Relaxed structures: Zn4SeTe3

In Zn4SeTe3, every Zn atom was replaced by Mg or Cd. Each began in the structure of Zn4SeTe3, and the atoms and the lattice relaxed within its symmetry.

Zn4SeTe3 (Pm), relaxed in r2SCAN (our DFT code):
{"group": "Pm", "cell": {"a": 6.967, "b": 4.239, "c": 7.334, "beta": 90.02}, "sites": [["Se", "1a", 0.3772, 0, 0.1686], ["Te", "1a", 0.8717, 0, 0.8381], ["Te", "1b", 0.3728, 0.5, 0.6655], ["Te", "1b", 0.8755, 0.5, 0.3274], ["Zn", "1a", 0.0219, 0, 0.1666], ["Zn", "1a", 0.4924, 0, 0.8483], ["Zn", "1b", 0.4936, 0.5, 0.3199], ["Zn", "1b", 0.9951, 0.5, 0.6657]]}

Zn4SeTe3 (Pm), relaxed in LDA (CP2K):
{"group": "Pm", "cell": {"a": 6.868, "b": 4.176, "c": 7.226, "beta": 90.02}, "sites": [["Se", "1a", 0.3775, 0, 0.1689], ["Te", "1a", 0.8715, 0, 0.8385], ["Te", "1b", 0.3726, 0.5, 0.6653], ["Te", "1b", 0.8752, 0.5, 0.327], ["Zn", "1a", 0.0225, 0, 0.1668], ["Zn", "1a", 0.4923, 0, 0.8484], ["Zn", "1b", 0.4935, 0.5, 0.3196], ["Zn", "1b", 0.9947, 0.5, 0.6654]]}

Mg4SeTe3 (Pm), relaxed in PBEsol (our DFT code):
{"group": "Pm", "cell": {"a": 7.246, "b": 4.472, "c": 7.756, "beta": 90.04}, "sites": [["Mg", "1a", 0.0243, 0, 0.1679], ["Mg", "1a", 0.4881, 0, 0.8499], ["Mg", "1b", 0.4891, 0.5, 0.3168], ["Mg", "1b", 0.9928, 0.5, 0.6656], ["Se", "1a", 0.381, 0, 0.1695], ["Te", "1a", 0.8726, 0, 0.8406], ["Te", "1b", 0.3765, 0.5, 0.6632], ["Te", "1b", 0.8756, 0.5, 0.3265]]}

Cd4SeTe3 (Pm), relaxed in PBEsol (our DFT code):
{"group": "Pm", "cell": {"a": 7.391, "b": 4.514, "c": 7.813, "beta": 90.03}, "sites": [["Cd", "1a", 0.0215, 0, 0.1673], ["Cd", "1a", 0.4915, 0, 0.8468], ["Cd", "1b", 0.4935, 0.5, 0.3209], ["Cd", "1b", 0.9941, 0.5, 0.6653], ["Se", "1a", 0.3792, 0, 0.1695], ["Te", "1a", 0.8716, 0, 0.8387], ["Te", "1b", 0.3734, 0.5, 0.6645], ["Te", "1b", 0.8751, 0.5, 0.327]]}

Cd4SeTe3 (Pm), relaxed in LDA (CP2K):
{"group": "Pm", "cell": {"a": 7.355, "b": 4.484, "c": 7.76, "beta": 90.03}, "sites": [["Cd", "1a", 0.0218, 0, 0.1672], ["Cd", "1a", 0.4916, 0, 0.8471], ["Cd", "1b", 0.4938, 0.5, 0.3207], ["Cd", "1b", 0.9945, 0.5, 0.6653], ["Se", "1a", 0.379, 0, 0.1697], ["Te", "1a", 0.8712, 0, 0.8387], ["Te", "1b", 0.3732, 0.5, 0.6645], ["Te", "1b", 0.8749, 0.5, 0.3269]]}
